Crystal record: La2CuPtPAsO2 (Pmm2)

La2CuPtPAsO2 was modelled from La2Pd2PAsO2 (P4mm) by replacing 50% of the Pd by Pt in an ordered pattern, then replacing Pd by Cu.

We optimised the atoms and lattice with plane-wave r2SCAN in VASP, keeping the symmetry. We then ran the hybrid HSE06 (VASP) on the result. For comparison we relaxed it with PBEsol (VASP) and the machine-learned potential CHGNet 0.3.0.

Computing times, on virtual CPUs of a shared Intel Xeon server
Method | k-points | One run
r2SCAN (VASP) | 10×10×5 | 2.9 min on 12 CPUs
PBEsol (VASP) | 10×10×5 | 2.3 min on 4 CPUs
MS-PBEl (VASP) | 10×10×5 | 11 min on 4 CPUs
HSE06 (VASP) | 8×8×4 | 24 min on 16 CPUs
CHGNet 0.3.0 | n/a | under 1 s on 1 CPU
One run is the wall time to compute the 8-atom cell from scratch, at fixed geometry with those k-points, plus any analysis of its bands, orbitals and charges, which differs between methods. HSE06 (VASP) takes its exact exchange from every second k-point along each axis.

The formation energy's elemental references include orthorhombic P. HSE06 tends to make a metal's bands too wide and its moments too large, so a GGA is often nearer to measurement. The density of states is a broadened average over interpolated bands, and can be 20% or more from the value at the Fermi level itself.

The crystal is orthorhombic (Pmm2). Its primitive cell in JSON:
{"lattice_angstrom": [[0.0, -4.1384, 0.0], [-4.1488, 0.0, 0.0], [0.0, 0.0, -8.365]], "species": ["O", "O", "P", "As", "Pt", "Cu", "La", "La"], "fractional": [[0.0, 0.5, 0.8602], [0.5, 0.0, 0.8608], [0.5, 0.5, 0.2152], [0.0, 0.0, 0.5129], [0.0, 0.5, 0.3497], [0.5, 0.0, 0.35], [0.0, 0.0, 0.0035], [0.5, 0.5, 0.7187]]}

At 0 K, CHGNet 0.3.0 finds it unstable, with imaginary vibration at the zone centre (down to 95i cm⁻¹).

Formation energy (eV/atom): r2SCAN gives −2.061, PBEsol gives −1.906
Volume per atom (Å³): r2SCAN gives 17.95, PBEsol gives 17.36, CHGNet 0.3.0 gives 18.29
Density of states at E_F (states/eV per atom): r2SCAN gives 0.32, HSE06 gives 0.22, PBEsol gives 0.35

It has no band gap in r2SCAN. It has none in HSE06 either.